Relaxed structures: Ga8P6AsSb

One point defect at a time was put into Ga8P6AsSb: P vacancy (site 2 of 3); Ga vacancy (next to 1 As, 2 P and 1 Sb). The perfect cell has 32 atoms. Its lattice was held, and the atoms relaxed.

Ga8P6AsSb (Amm2), relaxed in r2SCAN+rVV10:
{"group": "Amm2", "cell": {"a": 7.842, "b": 7.847, "c": 11.09}, "sites": [["As", "2a", 0, 0, 0.3747], ["Ga", "4c", 0.2371, 0, 0.5097], ["Ga", "4c", 0.2495, 0, 0.9991], ["Ga", "4d", 0, 0.2467, 0.75], ["Ga", "4e", 0.5, 0.2348, 0.7414], ["P", "2a", 0, 0, 0.875], ["P", "2b", 0.5, 0, 0.8743], ["P", "8f", 0.2461, 0.2498, 0.1251], ["Sb", "2b", 0.5, 0, 0.375]]}

A neutral P vacancy (site 2 of 3) in Ga8P6AsSb (Amm2), 32-atom cell, relaxed in r2SCAN:
{"group": "Imm2", "cell": {"a": 7.872, "b": 15.733, "c": 11.126}, "sites": [["As", "2a", 0, 0, 0.375], ["As", "2b", 0, 0.5, 0.3723], ["Ga", "4c", 0.2304, 0, 0.7603], ["Ga", "4c", 0.2474, 0.5, 0.7498], ["Ga", "4d", 0, 0.1188, 0.5101], ["Ga", "4d", 0, 0.1261, 0.9975], ["Ga", "4d", 0, 0.3765, 0.0017], ["Ga", "4d", 0, 0.3823, 0.5077], ["Ga", "8e", 0.2363, 0.2495, 0.7392], ["P", "2b", 0, 0.5, 0.8742], ["P", "4d", 0, 0.2502, 0.8713], ["P", "8e", 0.2486, 0.1214, 0.6271], ["P", "8e", 0.25, 0.3779, 0.6231], ["Sb", "4d", 0, 0.2498, 0.3745]]}

A neutral P vacancy (site 2 of 3) in Ga8P6AsSb (Amm2), 32-atom cell, relaxed in PBEsol:
{"group": "Imm2", "cell": {"a": 7.853, "b": 15.693, "c": 11.096}, "sites": [["As", "2a", 0, 0, 0.375], ["As", "2b", 0, 0.5, 0.3709], ["Ga", "4c", 0.2255, 0, 0.7625], ["Ga", "4c", 0.2474, 0.5, 0.7496], ["Ga", "4d", 0, 0.1189, 0.5105], ["Ga", "4d", 0, 0.1251, 0.9951], ["Ga", "4d", 0, 0.3768, 0.0027], ["Ga", "4d", 0, 0.3827, 0.5078], ["Ga", "8e", 0.2361, 0.2499, 0.7388], ["P", "2b", 0, 0.5, 0.8743], ["P", "4d", 0, 0.2508, 0.8714], ["P", "8e", 0.2482, 0.1211, 0.6281], ["P", "8e", 0.2493, 0.1219, 0.1223], ["Sb", "4d", 0, 0.2498, 0.3745]]}

A neutral P vacancy (site 2 of 3) in Ga8P6AsSb (Amm2), 32-atom cell, relaxed in r2SCAN+rVV10:
{"group": "Imm2", "cell": {"a": 7.847, "b": 15.683, "c": 11.09}, "sites": [["As", "2a", 0, 0, 0.375], ["As", "2b", 0, 0.5, 0.3723], ["Ga", "4c", 0.2291, 0, 0.7617], ["Ga", "4c", 0.2475, 0.5, 0.7497], ["Ga", "4d", 0, 0.1188, 0.5103], ["Ga", "4d", 0, 0.1247, 0.9952], ["Ga", "4d", 0, 0.3766, 0.0023], ["Ga", "4d", 0, 0.3824, 0.508], ["Ga", "8e", 0.2363, 0.2499, 0.739], ["P", "2b", 0, 0.5, 0.8743], ["P", "4d", 0, 0.2504, 0.8714], ["P", "8e", 0.2483, 0.1213, 0.6277], ["P", "8e", 0.2492, 0.1219, 0.1225], ["Sb", "4d", 0, 0.2497, 0.3746]]}

A neutral Ga vacancy (next to 1 As, 2 P and 1 Sb) in Ga8P6AsSb (Amm2), 32-atom cell, relaxed in r2SCAN:
31
Lattice="0 -7.8718 0 7.8666 3.9359 5.5628 -7.8666 3.9359 5.5628" pbc="T T T"
P 1.958 -5.95 1.452
P 1.958 -1.922 1.452
Ga -0.086 -5.858 2.698
Ga -0.086 -2.014 2.698
P -3.961 -3.936 4.135
P -0.032 -3.936 4.125
As 0.051 0 4.124
P 3.927 -3.936 4.167
Sb -4.015 0 4.164
Sb 4.606 0 4.573
Ga -5.928 -3.936 5.539
Ga -1.983 -3.936 5.515
Ga 1.936 -3.936 5.515
Ga 2.01 0 5.645
Ga 5.865 3.936 5.597
Ga -6.112 0 5.749
Ga -1.873 0 5.651
P 5.846 -1.9 6.82
P 5.846 1.9 6.82
P -1.943 -1.976 6.934
P 1.929 -1.978 6.933
P -1.943 1.976 6.934
P 1.929 1.978 6.933
Ga 3.943 -1.854 8.199
Ga 3.943 1.854 8.199
Ga -0.016 -1.953 8.344
Ga -3.866 -1.93 8.348
Ga -3.866 1.93 8.348
Ga -0.016 1.953 8.344
P -0.033 0 9.73
As -0.257 3.936 9.778

A neutral Ga vacancy (next to 1 As, 2 P and 1 Sb) in Ga8P6AsSb (Amm2), 32-atom cell, relaxed in PBEsol:
31
Lattice="0 -7.8528 0 7.8464 3.9264 5.5481 -7.8464 3.9264 5.5481" pbc="T T T"
P 1.959 -5.94 1.45
P 1.959 -1.913 1.45
Ga -0.093 -5.834 2.674
Ga -0.093 -2.019 2.674
P -3.953 -3.926 4.119
P -0.036 -3.926 4.11
Sb -3.992 0 4.138
As 0.034 0 4.094
P 3.914 -3.926 4.161
Sb 4.64 0 4.638
Ga -5.914 -3.926 5.522
Ga -1.981 -3.926 5.5
Ga 1.928 -3.926 5.501
Ga 1.999 0 5.605
Ga 5.848 3.926 5.583
Ga -6.076 0 5.737
Ga -1.871 0 5.65
P 5.828 -1.86 6.761
P 5.828 1.86 6.761
P -1.942 -1.98 6.929
P 1.918 -1.971 6.909
P -1.942 1.98 6.929
P 1.918 1.971 6.909
Ga 3.935 -1.842 8.163
Ga 3.935 1.842 8.163
Ga -0.014 -1.956 8.332
Ga -3.863 -1.944 8.346
Ga -3.863 1.944 8.346
Ga -0.014 1.956 8.332
P -0.036 0 9.705
As -0.252 3.926 9.786

A neutral Ga vacancy (next to 1 As, 2 P and 1 Sb) in Ga8P6AsSb (Amm2), 32-atom cell, relaxed in r2SCAN+rVV10:
31
Lattice="0 -7.8471 0 7.8416 3.9236 5.5452 -7.8416 3.9236 5.5452" pbc="T T T"
P 1.954 -5.934 1.449
P 1.954 -1.913 1.449
Ga -0.089 -5.837 2.685
Ga -0.089 -2.01 2.685
P -3.95 -3.924 4.121
P -0.034 -3.924 4.11
Sb -4 0 4.148
As 0.048 0 4.106
P 3.913 -3.924 4.155
Sb 4.604 0 4.579
Ga -5.909 -3.924 5.521
Ga -1.978 -3.924 5.497
Ga 1.929 -3.924 5.497
Ga -1.867 0 5.636
Ga 2.005 0 5.619
Ga 5.845 3.924 5.58
Ga -6.089 0 5.733
P 5.825 -1.882 6.787
P 5.825 1.882 6.787
P -1.937 -1.972 6.915
P 1.92 -1.972 6.909
P -1.937 1.972 6.915
P 1.92 1.972 6.909
Ga 3.93 -1.846 8.17
Ga 3.93 1.846 8.17
Ga -3.854 -1.93 8.327
Ga -0.014 -1.949 8.32
Ga -3.854 1.93 8.327
Ga -0.014 1.949 8.32
P -0.034 0 9.7
As -0.255 3.924 9.756
